Relaxed structures: NiMnSb

One point defect at a time was put into NiMnSb: Ni vacancy; Sb interstitial. The perfect cell has 24 atoms. Its lattice was held, and the atoms relaxed.

A neutral Ni vacancy in NiMnSb (F-43m), 24-atom cell, spin-polarized, relaxed in PBEsol (VASP):
{"group": "F-43m", "cell": {"a": 11.639}, "sites": [["Mn", "16e", 0.1216, 0.1216, 0.8784], ["Mn", "16e", 0.1259, 0.1259, 0.3741], ["Ni", "4b", 0, 0, 0.5], ["Ni", "24g", 0.0008, 0.25, 0.75], ["Sb", "16e", 0.1226, 0.1226, 0.1226], ["Sb", "16e", 0.125, 0.125, 0.625]]}

A neutral Sb interstitial in NiMnSb (F-43m), 24-atom cell, spin-polarized, relaxed in PBEsol (VASP):
{"group": "R3m", "cell": {"a": 8.23, "c": 20.159}, "sites": [["Mn", "3a", 0, 0, 0.2561], ["Mn", "3a", 0, 0, 0.8796], ["Mn", "9b", 0.0033, 0.5017, 0.38], ["Mn", "9b", 0.1693, 0.3386, 0.2126], ["Ni", "3a", 0, 0, 0.0064], ["Ni", "3a", 0, 0, 0.5058], ["Ni", "9b", 0.0009, 0.5004, 0.0041], ["Ni", "9b", 0.1703, 0.3406, 0.8385], ["Sb", "3a", 0, 0, 0.1271], ["Sb", "3a", 0, 0, 0.3833], ["Sb", "3a", 0, 0, 0.6303], ["Sb", "9b", 0.0173, 0.5087, 0.6274], ["Sb", "9b", 0.1744, 0.3487, 0.4663]]}
